Relaxed structures: ScAuSn

In ScAuSn, one Au atom in 16 was replaced by Ag or Cd. All runs used one cell of 48 atoms, in which the atoms and the lattice relaxed.

ScAuSn (F-43m), relaxed in r2SCAN+D3(BJ)-ATM:
{"group": "F-43m", "cell": {"a": 6.442}, "sites": [["Au", "4d", 0.25, 0.25, 0.75], ["Sc", "4b", 0, 0, 0.5], ["Sn", "4a", 0, 0, 0]]}

Ag substituting for Au in ScAuSn (F-43m), 1 in 16, relaxed in r2SCAN:
{"group": "I-43m", "cell": {"a": 12.931}, "sites": [["Ag", "2a", 0, 0, 0], ["Au", "6b", 0, 0, 0.5], ["Au", "24g", 0.0001, 0.2502, 0.2502], ["Sc", "8c", 0.1257, 0.1257, 0.1257], ["Sc", "24g", 0.1251, 0.1251, 0.6252], ["Sn", "8c", 0.1244, 0.1244, 0.8756], ["Sn", "24g", 0.1249, 0.3751, 0.6249]]}

Ag substituting for Au in ScAuSn (F-43m), 1 in 16, relaxed in PBE:
{"group": "I-43m", "cell": {"a": 13.027}, "sites": [["Ag", "2a", 0, 0, 0], ["Au", "6b", 0, 0, 0.5], ["Au", "24g", 0, 0.2501, 0.2501], ["Sc", "8c", 0.1259, 0.1259, 0.1259], ["Sc", "24g", 0.1251, 0.1251, 0.6252], ["Sn", "8c", 0.1243, 0.1243, 0.8757], ["Sn", "24g", 0.1249, 0.3751, 0.6249]]}

Ag substituting for Au in ScAuSn (F-43m), 1 in 16, relaxed in r2SCAN+D3(BJ)-ATM:
{"group": "I-43m", "cell": {"a": 12.886}, "sites": [["Ag", "2a", 0, 0, 0], ["Au", "6b", 0, 0, 0.5], ["Au", "24g", 0.0001, 0.2502, 0.2502], ["Sc", "8c", 0.1257, 0.1257, 0.1257], ["Sc", "24g", 0.1251, 0.1251, 0.6252], ["Sn", "8c", 0.1244, 0.1244, 0.8756], ["Sn", "24g", 0.1249, 0.3751, 0.6249]]}

Cd substituting for Au in ScAuSn (F-43m), 1 in 16, relaxed in r2SCAN:
{"group": "I-43m", "cell": {"a": 12.953}, "sites": [["Au", "6b", 0, 0, 0.5], ["Au", "24g", 0.0001, 0.2506, 0.2506], ["Cd", "2a", 0, 0, 0], ["Sc", "8c", 0.129, 0.129, 0.129], ["Sc", "24g", 0.1247, 0.3749, 0.3749], ["Sn", "8c", 0.1264, 0.1264, 0.8736], ["Sn", "24g", 0.1245, 0.3752, 0.6248]]}

Cd substituting for Au in ScAuSn (F-43m), 1 in 16, relaxed in PBE:
{"group": "I-43m", "cell": {"a": 13.049}, "sites": [["Au", "6b", 0, 0, 0.5], ["Au", "24g", 0.0001, 0.2506, 0.2506], ["Cd", "2a", 0, 0, 0], ["Sc", "8c", 0.1292, 0.1292, 0.1292], ["Sc", "24g", 0.1247, 0.3749, 0.3749], ["Sn", "8c", 0.1265, 0.1265, 0.8735], ["Sn", "24g", 0.1246, 0.3752, 0.6248]]}

Cd substituting for Au in ScAuSn (F-43m), 1 in 16, relaxed in r2SCAN+D3(BJ)-ATM:
{"group": "I-43m", "cell": {"a": 12.907}, "sites": [["Au", "6b", 0, 0, 0.5], ["Au", "24g", 0, 0.2505, 0.2505], ["Cd", "2a", 0, 0, 0], ["Sc", "8c", 0.1289, 0.1289, 0.1289], ["Sc", "24g", 0.1246, 0.3749, 0.3749], ["Sn", "8c", 0.1264, 0.1264, 0.8736], ["Sn", "24g", 0.1246, 0.3752, 0.6248]]}
